Relaxed structures: CuAlTe2

In CuAlTe2, one Cu atom in 10 was replaced by Hf or Re. All runs used one cell of 40 atoms, in which the atoms and the lattice relaxed.

Hf substituting for Cu in CuAlTe2 (I-42d), 1 in 10, spin-polarized, relaxed in r2SCAN:
{"group": "I-4", "cell": {"a": 13.612, "c": 12.105}, "sites": [["Al", "2a", 0, 0, 0], ["Al", "2c", 0, 0.5, 0.25], ["Al", "8g", 0.0997, 0.1952, 0.7536], ["Al", "8g", 0.1027, 0.7028, 0.4949], ["Cu", "2b", 0, 0, 0.5], ["Cu", "8g", 0.0986, 0.7036, 0.0046], ["Cu", "8g", 0.1015, 0.2004, 0.2496], ["Hf", "2d", 0, 0.5, 0.75], ["Te", "8g", 0.0443, 0.8532, 0.3729], ["Te", "8g", 0.0488, 0.3467, 0.1263], ["Te", "8g", 0.0548, 0.8484, 0.8764], ["Te", "8g", 0.0557, 0.3423, 0.6157], ["Te", "8g", 0.2475, 0.2513, 0.3744]]}

Hf substituting for Cu in CuAlTe2 (I-42d), 1 in 10, spin-polarized, relaxed in PBEsol:
{"group": "I-4", "cell": {"a": 13.501, "c": 12.039}, "sites": [["Al", "2a", 0, 0, 0], ["Al", "2c", 0, 0.5, 0.25], ["Al", "8g", 0.0996, 0.1949, 0.7545], ["Al", "8g", 0.103, 0.7032, 0.4943], ["Cu", "2b", 0, 0, 0.5], ["Cu", "8g", 0.0985, 0.7031, 0.0042], ["Cu", "8g", 0.1016, 0.2007, 0.2495], ["Hf", "2d", 0, 0.5, 0.75], ["Te", "8g", 0.0425, 0.8543, 0.3727], ["Te", "8g", 0.0478, 0.3452, 0.1263], ["Te", "8g", 0.0562, 0.3436, 0.616], ["Te", "8g", 0.0569, 0.8476, 0.8767], ["Te", "8g", 0.2455, 0.2523, 0.3747]]}

Re substituting for Cu in CuAlTe2 (I-42d), 1 in 10, spin-polarized, relaxed in r2SCAN:
{"group": "I-4", "cell": {"a": 13.512, "c": 12.071}, "sites": [["Al", "2a", 0, 0, 0], ["Al", "2c", 0, 0.5, 0.25], ["Al", "8g", 0.0999, 0.2004, 0.7512], ["Al", "8g", 0.1002, 0.7004, 0.4974], ["Cu", "2b", 0, 0, 0.5], ["Cu", "8g", 0.0997, 0.7015, 0.0025], ["Cu", "8g", 0.1001, 0.199, 0.2505], ["Re", "2d", 0, 0.5, 0.75], ["Te", "8g", 0.0469, 0.8527, 0.3742], ["Te", "8g", 0.0483, 0.3462, 0.1264], ["Te", "8g", 0.0532, 0.3542, 0.6221], ["Te", "8g", 0.0536, 0.8481, 0.8757], ["Te", "8g", 0.2467, 0.2503, 0.3754]]}

Re substituting for Cu in CuAlTe2 (I-42d), 1 in 10, spin-polarized, relaxed in PBEsol:
{"group": "I-4", "cell": {"a": 13.424, "c": 11.981}, "sites": [["Al", "2a", 0, 0, 0], ["Al", "2c", 0, 0.5, 0.25], ["Al", "8g", 0.0998, 0.7007, 0.4983], ["Al", "8g", 0.1005, 0.199, 0.7516], ["Cu", "2b", 0, 0, 0.5], ["Cu", "8g", 0.0994, 0.7014, 0.0022], ["Cu", "8g", 0.1004, 0.1996, 0.2497], ["Re", "2d", 0, 0.5, 0.75], ["Te", "8g", 0.0442, 0.8532, 0.3742], ["Te", "8g", 0.0477, 0.3451, 0.1258], ["Te", "8g", 0.0547, 0.3552, 0.6236], ["Te", "8g", 0.0553, 0.8474, 0.8757], ["Te", "8g", 0.2446, 0.2515, 0.3755]]}
